Relaxed structures: Mn3Fe2Co

In Mn3Fe2Co, every Mn atom was replaced by Ni, Cu or Pt. Each began in the structure of Mn3Fe2Co, and the atoms and the lattice relaxed within its symmetry.

Mn3Fe2Co (Pm), spin-polarized, relaxed in r2SCAN (GPAW) (doubtful):
{"group": "Pm", "cell": {"a": 2.596, "b": 4.151, "c": 7.347, "beta": 91.63}, "sites": [["Co", "1a", 0.6913, 0, 0.6622], ["Fe", "1a", 0.3934, 0, 0.3431], ["Fe", "1b", 0.5547, 0.5, 0.1698], ["Mn", "1a", 0.983, 0, 0.0091], ["Mn", "1b", 0.4019, 0.5, 0.8224], ["Mn", "1b", 0.9758, 0.5, 0.4933]]}

Pt3Fe2Co (Pmm2), spin-polarized, relaxed in r2SCAN (GPAW):
{"group": "Pmm2", "cell": {"a": 2.725, "b": 4.172, "c": 7.334}, "sites": [["Co", "1c", 0.5, 0, 0.6693], ["Fe", "1a", 0, 0, 0.3602], ["Fe", "1b", 0, 0.5, 0.1587], ["Pt", "1b", 0, 0.5, 0.811], ["Pt", "1c", 0.5, 0, 0.0329], ["Pt", "1d", 0.5, 0.5, 0.4679]]}

Pt3Fe2Co (Pm), held on the lattice of Mn3Fe2Co, spin-polarized, relaxed in PBEsol (VASP):
{"group": "Pm", "cell": {"a": 2.397, "b": 3.925, "c": 6.795, "beta": 90.37}, "sites": [["Co", "1a", 0.0845, 0, 0.6675], ["Fe", "1a", 0.5833, 0, 0.3527], ["Fe", "1b", 0.5808, 0.5, 0.1656], ["Pt", "1a", 0.0801, 0, 0.0286], ["Pt", "1b", 0.0852, 0.5, 0.4695], ["Pt", "1b", 0.5862, 0.5, 0.8161]]}
